Relaxed structures: TaRe3S4Te4

In TaRe3S4Te4, one S atom in 16 (next to 3 Re) was replaced by As or Sb. All runs used one cell of 48 atoms, in which the atoms and the lattice relaxed.

TaRe3S4Te4 (R3m), relaxed in PBEsol (our DFT code):
{"group": "R3m", "cell": {"a": 7.019, "c": 18.177}, "sites": [["Re", "9b", 0.0719, 0.5359, 0.6333], ["S", "3a", 0, 0, 0.8727], ["S", "9b", 0.0202, 0.5101, 0.3739], ["Ta", "3a", 0, 0, 0.0952], ["Te", "3a", 0, 0, 0.3707], ["Te", "9b", 0.003, 0.5015, 0.8798]]}

TaRe3S4Te4 (R3m), relaxed in r2SCAN+SOC (our DFT code):
{"group": "R3m", "cell": {"a": 7.102, "c": 18.422}, "sites": [["Re", "9b", 0.073, 0.5365, 0.6332], ["S", "3a", 0, 0, 0.8741], ["S", "9b", 0.015, 0.5075, 0.3738], ["Ta", "3a", 0, 0, 0.0945], ["Te", "3a", 0, 0, 0.3698], ["Te", "9b", 0.005, 0.5025, 0.8803]]}

TaRe3S4Te4 (R3m), relaxed in mBEEF (VASP):
{"group": "R3m", "cell": {"a": 7.032, "c": 18.527}, "sites": [["Re", "9b", 0.0726, 0.5363, 0.6329], ["S", "3a", 0, 0, 0.8749], ["S", "9b", 0.0141, 0.507, 0.3731], ["Ta", "3a", 0, 0, 0.0931], ["Te", "3a", 0, 0, 0.3679], ["Te", "9b", 0.009, 0.5045, 0.882]]}

TaRe3S4Te4 (R3m), relaxed in HSE06 (our DFT code):
{"group": "R3m", "cell": {"a": 7.025, "c": 18.568}, "sites": [["Re", "9b", 0.0725, 0.5362, 0.6331], ["S", "3a", 0, 0, 0.8751], ["S", "9b", 0.0166, 0.5083, 0.3731], ["Ta", "3a", 0, 0, 0.0931], ["Te", "3a", 0, 0, 0.3702], ["Te", "9b", 0.0067, 0.5033, 0.881]]}

As substituting for S (next to 3 Re) in TaRe3S4Te4 (R3m), 1 in 16, relaxed in r2SCAN (our DFT code):
{"group": "R3m", "cell": {"a": 14.191, "c": 18.492}, "sites": [["As", "3a", 0, 0, 0.1343], ["Re", "9b", 0.0654, 0.1308, 0.0321], ["Re", "9b", 0.2031, 0.1015, 0.6999], ["Re", "18c", 0.0366, 0.2686, 0.367], ["S", "9b", 0.0794, 0.1589, 0.2943], ["S", "9b", 0.167, 0.334, 0.459], ["S", "9b", 0.1742, 0.0871, 0.9586], ["S", "18c", 0.0076, 0.254, 0.6264], ["Ta", "3a", 0, 0, 0.9045], ["Ta", "9b", 0.0007, 0.5003, 0.9063], ["Te", "3a", 0, 0, 0.6299], ["Te", "9b", 0.0821, 0.1642, 0.7857], ["Te", "9b", 0.1674, 0.3347, 0.9633], ["Te", "9b", 0.1705, 0.0852, 0.4532], ["Te", "18c", 0.0035, 0.2499, 0.1189]]}

As substituting for S (next to 3 Re) in TaRe3S4Te4 (R3m), 1 in 16, relaxed in PBEsol (our DFT code):
{"group": "R3m", "cell": {"a": 14.04, "c": 18.194}, "sites": [["As", "3a", 0, 0, 0.1364], ["Re", "9b", 0.0658, 0.1315, 0.0318], ["Re", "9b", 0.2026, 0.1013, 0.6998], ["Re", "18c", 0.0361, 0.2682, 0.3669], ["S", "9b", 0.0783, 0.1565, 0.2936], ["S", "9b", 0.1669, 0.3339, 0.4607], ["S", "9b", 0.1768, 0.0884, 0.9585], ["S", "18c", 0.01, 0.2552, 0.6261], ["Ta", "3a", 0, 0, 0.9036], ["Ta", "9b", 0.0004, 0.5002, 0.905], ["Te", "3a", 0, 0, 0.6291], ["Te", "9b", 0.0827, 0.1654, 0.7865], ["Te", "9b", 0.1673, 0.3347, 0.9623], ["Te", "9b", 0.1689, 0.0844, 0.4536], ["Te", "18c", 0.0024, 0.2494, 0.1197]]}

As substituting for S (next to 3 Re) in TaRe3S4Te4 (R3m), 1 in 16, relaxed in r2SCAN+SOC (our DFT code):
{"group": "R3m", "cell": {"a": 14.214, "c": 18.434}, "sites": [["As", "3a", 0, 0, 0.1343], ["Re", "9b", 0.0655, 0.1309, 0.032], ["Re", "9b", 0.2033, 0.1016, 0.7001], ["Re", "18c", 0.0367, 0.2685, 0.3671], ["S", "9b", 0.0796, 0.1593, 0.2937], ["S", "9b", 0.1669, 0.3338, 0.4594], ["S", "9b", 0.1741, 0.087, 0.9586], ["S", "18c", 0.0074, 0.2539, 0.6263], ["Ta", "3a", 0, 0, 0.9041], ["Ta", "9b", 0.0003, 0.5002, 0.9058], ["Te", "3a", 0, 0, 0.6303], ["Te", "9b", 0.0823, 0.1645, 0.786], ["Te", "9b", 0.1674, 0.3348, 0.9632], ["Te", "9b", 0.1698, 0.0849, 0.4533], ["Te", "18c", 0.0036, 0.2503, 0.1191]]}

As substituting for S (next to 3 Re) in TaRe3S4Te4 (R3m), 1 in 16, relaxed in mBEEF (VASP):
{"group": "R3m", "cell": {"a": 14.054, "c": 18.59}, "sites": [["As", "3a", 0, 0, 0.1324], ["Re", "9b", 0.0655, 0.131, 0.0316], ["Re", "9b", 0.2029, 0.1015, 0.7002], ["Re", "18c", 0.0362, 0.2687, 0.3679], ["S", "9b", 0.0795, 0.1589, 0.296], ["S", "9b", 0.1672, 0.3344, 0.4586], ["S", "9b", 0.1738, 0.0869, 0.9582], ["S", "18c", 0.0068, 0.2538, 0.6268], ["Ta", "3a", 0, 0, 0.905], ["Ta", "9b", 0.0018, 0.5009, 0.9078], ["Te", "3a", 0, 0, 0.6317], ["Te", "9b", 0.0811, 0.1622, 0.7838], ["Te", "9b", 0.1674, 0.3348, 0.9652], ["Te", "9b", 0.1738, 0.0869, 0.4523], ["Te", "18c", 0.0048, 0.2489, 0.117]]}

As substituting for S (next to 3 Re) in TaRe3S4Te4 (R3m), 1 in 16, relaxed in HSE06 (our DFT code):
{"group": "R3m", "cell": {"a": 14.036, "c": 18.634}, "sites": [["As", "3a", 0, 0, 0.1334], ["Re", "9b", 0.0655, 0.131, 0.0319], ["Re", "9b", 0.2027, 0.1013, 0.6997], ["Re", "18c", 0.0362, 0.2687, 0.3675], ["S", "9b", 0.0789, 0.1578, 0.2958], ["S", "9b", 0.1673, 0.3345, 0.4583], ["S", "9b", 0.175, 0.0875, 0.9585], ["S", "18c", 0.0082, 0.2544, 0.6267], ["Ta", "3a", 0, 0, 0.9054], ["Ta", "9b", 0.0016, 0.5008, 0.9077], ["Te", "3a", 0, 0, 0.6289], ["Te", "9b", 0.0816, 0.1632, 0.7848], ["Te", "9b", 0.1674, 0.3348, 0.9628], ["Te", "9b", 0.1722, 0.0861, 0.4534], ["Te", "18c", 0.0039, 0.2488, 0.1181]]}

Sb substituting for S (next to 3 Re) in TaRe3S4Te4 (R3m), 1 in 16, relaxed in r2SCAN (our DFT code):
{"group": "R3m", "cell": {"a": 14.219, "c": 18.507}, "sites": [["Re", "9b", 0.0662, 0.1324, 0.0313], ["Re", "9b", 0.203, 0.1015, 0.6998], ["Re", "18c", 0.037, 0.2688, 0.3667], ["S", "9b", 0.08, 0.1599, 0.2942], ["S", "9b", 0.1671, 0.3341, 0.4587], ["S", "9b", 0.1743, 0.0871, 0.9589], ["S", "18c", 0.0075, 0.2537, 0.6264], ["Sb", "3a", 0, 0, 0.1447], ["Ta", "3a", 0, 0, 0.9048], ["Ta", "9b", 0.1668, 0.3335, 0.2394], ["Te", "3a", 0, 0, 0.63], ["Te", "9b", 0.0819, 0.1639, 0.7857], ["Te", "9b", 0.1677, 0.3354, 0.9628], ["Te", "9b", 0.1704, 0.0852, 0.4526], ["Te", "18c", 0.004, 0.2511, 0.1186]]}

Sb substituting for S (next to 3 Re) in TaRe3S4Te4 (R3m), 1 in 16, relaxed in PBEsol (our DFT code):
{"group": "R3m", "cell": {"a": 14.069, "c": 18.201}, "sites": [["Re", "9b", 0.0664, 0.1329, 0.0309], ["Re", "9b", 0.2025, 0.1013, 0.6998], ["Re", "18c", 0.0364, 0.2684, 0.3666], ["S", "9b", 0.0787, 0.1575, 0.2936], ["S", "9b", 0.167, 0.334, 0.4604], ["S", "9b", 0.1769, 0.0885, 0.9587], ["S", "18c", 0.0099, 0.2549, 0.6261], ["Sb", "3a", 0, 0, 0.147], ["Ta", "3a", 0, 0, 0.9038], ["Ta", "9b", 0.1668, 0.3336, 0.2381], ["Te", "3a", 0, 0, 0.6292], ["Te", "9b", 0.0826, 0.1651, 0.7864], ["Te", "9b", 0.1677, 0.3354, 0.9619], ["Te", "9b", 0.169, 0.0845, 0.4531], ["Te", "18c", 0.0029, 0.2504, 0.1193]]}

Sb substituting for S (next to 3 Re) in TaRe3S4Te4 (R3m), 1 in 16, relaxed in r2SCAN+SOC (our DFT code):
{"group": "R3m", "cell": {"a": 14.243, "c": 18.448}, "sites": [["Re", "9b", 0.0663, 0.1326, 0.031], ["Re", "9b", 0.2032, 0.1016, 0.7001], ["Re", "18c", 0.037, 0.2688, 0.3668], ["S", "9b", 0.0802, 0.1603, 0.2938], ["S", "9b", 0.1669, 0.3339, 0.4591], ["S", "9b", 0.1742, 0.0871, 0.9587], ["S", "18c", 0.0073, 0.2536, 0.6263], ["Sb", "3a", 0, 0, 0.1446], ["Ta", "3a", 0, 0, 0.9043], ["Ta", "9b", 0.1669, 0.3338, 0.2389], ["Te", "3a", 0, 0, 0.6305], ["Te", "9b", 0.0821, 0.1642, 0.786], ["Te", "9b", 0.1677, 0.3355, 0.9628], ["Te", "9b", 0.1698, 0.0849, 0.4528], ["Te", "18c", 0.0042, 0.2514, 0.1187]]}

Sb substituting for S (next to 3 Re) in TaRe3S4Te4 (R3m), 1 in 16, relaxed in mBEEF (VASP):
{"group": "R3m", "cell": {"a": 14.084, "c": 18.582}, "sites": [["Re", "9b", 0.0661, 0.1323, 0.0315], ["Re", "9b", 0.2029, 0.1014, 0.7001], ["Re", "18c", 0.0366, 0.2687, 0.3673], ["S", "9b", 0.08, 0.16, 0.2952], ["S", "9b", 0.1671, 0.3342, 0.4582], ["S", "9b", 0.1737, 0.0868, 0.9588], ["S", "18c", 0.0068, 0.2535, 0.6268], ["Sb", "3a", 0, 0, 0.1437], ["Ta", "3a", 0, 0, 0.9056], ["Ta", "9b", 0.0006, 0.5003, 0.9073], ["Te", "3a", 0, 0, 0.6317], ["Te", "9b", 0.0809, 0.1619, 0.7839], ["Te", "9b", 0.1675, 0.335, 0.9649], ["Te", "9b", 0.1732, 0.0866, 0.4514], ["Te", "18c", 0.0055, 0.2506, 0.1168]]}

Sb substituting for S (next to 3 Re) in TaRe3S4Te4 (R3m), 1 in 16, relaxed in HSE06 (our DFT code):
{"group": "R3m", "cell": {"a": 14.064, "c": 18.661}, "sites": [["Re", "9b", 0.0661, 0.1322, 0.0317], ["Re", "9b", 0.2026, 0.1013, 0.6996], ["Re", "18c", 0.0366, 0.2689, 0.367], ["S", "9b", 0.0794, 0.1589, 0.2955], ["S", "9b", 0.1672, 0.3344, 0.4578], ["S", "9b", 0.1748, 0.0874, 0.9589], ["S", "18c", 0.0082, 0.2541, 0.6267], ["Sb", "3a", 0, 0, 0.1444], ["Ta", "3a", 0, 0, 0.9058], ["Ta", "9b", 0.0005, 0.5002, 0.9074], ["Te", "3a", 0, 0, 0.6291], ["Te", "9b", 0.0814, 0.1628, 0.7848], ["Te", "9b", 0.1675, 0.3351, 0.9624], ["Te", "9b", 0.1721, 0.086, 0.4526], ["Te", "18c", 0.0046, 0.2503, 0.1178]]}
